Computed properties of Hf2Ti2AuZn (Cm)

Hf2Ti2AuZn was modelled from Hf4AuZn (C2/m; itself made from Hf2Au by substitution) by replacing 50% of the Hf by Ti in an ordered pattern.

Method
Structure relaxed by PBEsol in the program Quantum ESPRESSO. Also run on that structure: r2SCAN (VASP). Relaxed separately: the machine-learned potential PET-OMat-S and PW91 (VASP).

Computing times, on virtual CPUs of a shared server
Method | k-points | One run
PBEsol (Quantum ESPRESSO) | 12×12×6 | 2.4 min on 16 CPUs
PW91 (VASP) | 12×12×6 | not given
r2SCAN (VASP) | 12×12×6 | not given
PET-OMat-S | n/a | under 1 s on 1 CPU
One run is the wall time to compute the 6-atom cell from scratch, at fixed geometry with those k-points, plus any analysis of its bands, orbitals and charges, which differs between methods.

The density of states is a broadened average over interpolated bands, and can be 20% or more from the value at the Fermi level itself.

Structure
The crystal is monoclinic (Cm). Its primitive cell in POSCAR format:
Hf2Ti2AuZn
1.0
0 -3.1118 0
-5.7092 1.5559 0.0156
1.6431 0 -5.9908
Zn Ti Hf Au
1 2 2 1
Direct
0.9975 0.995 0.5108
0.3379 0.6757 0.6559
0.3461 0.6922 0.185
0.6715 0.343 0.8373
0.6627 0.3255 0.3296
0.9843 0.9686 0.9814

Stability
At 0 K, PET-OMat-S finds no imaginary vibration in a supercell of 12 atoms. Its PBEsol energy of mixing from Hf4AuZn and Ti4AuZn in the C2/m structure is +10 meV/atom.

Properties
Property | Method and value
Formation energy (eV/atom) | PBEsol gives −0.291, PET-OMat-S gives −0.286, PW91 gives −0.279
Volume per atom (Å³) | PBEsol gives 17.73, PET-OMat-S gives 18.48, PW91 gives 18.47
Bulk modulus (GPa) | PET-OMat-S gives 114
Density of states within 0.4 eV of E_F (states/eV per atom) | PBEsol gives 0.71, r2SCAN gives 0.60, PW91 gives 0.75

It has no band gap in PBEsol, and the states at the Fermi level are mainly Ti d and Hf d.